Crystal record: YScNb2Si2 (Ima2)

YScNb2Si2 was modelled from ScNbSi (P4/nmm) by replacing 50% of the Sc by Lu in an ordered pattern, then rearranging the Lu and Sc atoms into a pattern of space group Ima2, then replacing Lu by Y.

r2SCAN: meta-GGA DFT, gave the structure
HSE06: hybrid DFT, relaxed for itself
PBEsol: plane-wave DFT, relaxed for itself
SevenNet-0: machine-learned potential, relaxed for itself

Computing times, on virtual CPUs of a shared AMD EPYC server
Method | k-points | One run
r2SCAN | 5×5×5 | 2.6 min on 2 CPUs
PBEsol | 5×5×5 | 2.9 min on 1 CPU
r2SCAN+SOC | 5×5×5 | 2.2 min on 6 CPUs
HSEsol | 5×5×5 | 1.9 min on 16 CPUs
HSE06 | 5×5×5 | 1.7 min on 16 CPUs
SevenNet-0 | n/a | under 1 s on 1 CPU
One run is the wall time to compute the 24-atom cell from scratch, at fixed geometry with those k-points, plus any analysis of its bands, orbitals and charges, which differs between methods.

HSE06 tends to make a metal's bands too wide and its moments too large, so a GGA is often nearer to measurement. The density of states is a broadened average over interpolated bands, and can be 20% or more from the value at the Fermi level itself.

data_YScNb2Si2
_symmetry_space_group_name_H-M 'Ima2'
_symmetry_Int_Tables_number 46
_cell_length_a 7.638
_cell_length_b 8.177
_cell_length_c 15.125
_cell_angle_alpha 90
_cell_angle_beta 90
_cell_angle_gamma 90
loop_
_atom_site_label
_atom_site_fract_x
_atom_site_fract_y
_atom_site_fract_z
Si1 0 0 0.8769
Si2 0 0 0.3745
Si3 0.75 0.2452 0.1228
Si4 0.25 0.2446 0.1264
Y1 0 0 0.6784
Sc1 0 0 0.1731
Y2 0.75 0.2479 0.3209
Sc2 0.25 0.2484 0.3271
Nb1 0.0021 0.2504 0.4968
Nb2 0.25 0.0007 0.0041
Nb3 0.25 0.4993 0.0022

Property | r2SCAN | HSE06 | PBEsol | SevenNet-0
Formation energy (eV/atom) | −0.687 | −0.725 | −0.672 | −0.640
Volume per atom (Å³) | 19.68 | 19.55 | 19.10 | 19.70
Bulk modulus (GPa) | n/a | n/a | n/a | 109
Density of states within 0.4 eV of E_F (states/eV per atom) | 0.72 | 0.63 | 0.76 | n/a

It has no band gap in r2SCAN, and the states at the Fermi level are mainly Sc d, Nb d and Y d. It has none in HSEsol or HSE06 either.

At 0 K, SevenNet-0 finds no imaginary vibration at the zone centre.